Crystal record: Sn3Ge5Se8 (P1)

This crystal was modelled from SnSe (Pnma) by replacing 62.5% of the Sn by Ge in an ordered pattern, then rearranging the Sn and Ge atoms into a pattern of space group P1.

Method
VASP relaxed the cell in r2SCAN+rVV10, with PBE PAW potentials (Ge_d, Se, Sn_d), a 500 eV cutoff, Gaussian smearing of 0.02 eV. That geometry also served for the hybrid HSE06 (VASP). A copy was also relaxed with rev-vdW-DF2 (VASP).

Computing times, on virtual CPUs of a shared Intel Xeon server
Method | k-points | One run
r2SCAN+rVV10 (VASP) | 4×4×2 | not given
rev-vdW-DF2 (VASP) | 4×4×2 | not given
r2SCAN (VASP) | 4×4×2 | not given
TASK (GPAW) | 4×4×2 | 13 min on 6 CPUs
HSE06 (VASP) | 3×3×1 | not given
sX-LDA (VASP) | 3×3×1 | not given
One run is the wall time to compute the 16-atom cell from scratch, at fixed geometry with those k-points, plus any analysis of its bands, orbitals and charges, which differs between methods.

A review of the runs doubts the band gap from HSE06 (VASP) and sX-LDA (VASP), as the k-points may have missed a band edge, or a crossing of bands.

Structure
Triclinic, P1 (No. 1), with a = 5.998 Å, b = 6.004 Å, c = 11.261 Å, α = 90.3°, β = 90.3°, γ = 98.0°
Se (0.868, 0.862, 0.3630), (0.386, 0.379, 0.3582), (0.135, 0.118, 0.6505), (0.633, 0.619, 0.6546), (0.865, 0.361, 0.1538), (0.382, 0.876, 0.1578), (0.139, 0.636, 0.8548), (0.622, 0.119, 0.8545)
Sn (0.915, 0.819, 0.1221), (0.086, 0.178, 0.8939), (0.925, 0.323, 0.3993)
Ge (0.436, 0.305, 0.1383), (0.569, 0.691, 0.8740), (0.439, 0.809, 0.3791), (0.069, 0.685, 0.6332), (0.568, 0.183, 0.6339)

Properties
Property | Method and value
Band gap (eV) | r2SCAN+rVV10 gives 0.96, HSE06 gives 1.29, rev-vdW-DF2 gives 0.60
Formation energy (eV/atom) | r2SCAN+rVV10 gives −0.305, rev-vdW-DF2 gives −0.328
Volume per atom (Å³) | r2SCAN+rVV10 gives 25.10, rev-vdW-DF2 gives 25.09
Harmonic-mean electron mass (m_e) | r2SCAN+rVV10 gives 0.235, rev-vdW-DF2 gives 0.236

In r2SCAN+rVV10 the gap is indirect; the valence edge is mainly Se p; the conduction edge is mainly Ge p and Sn p.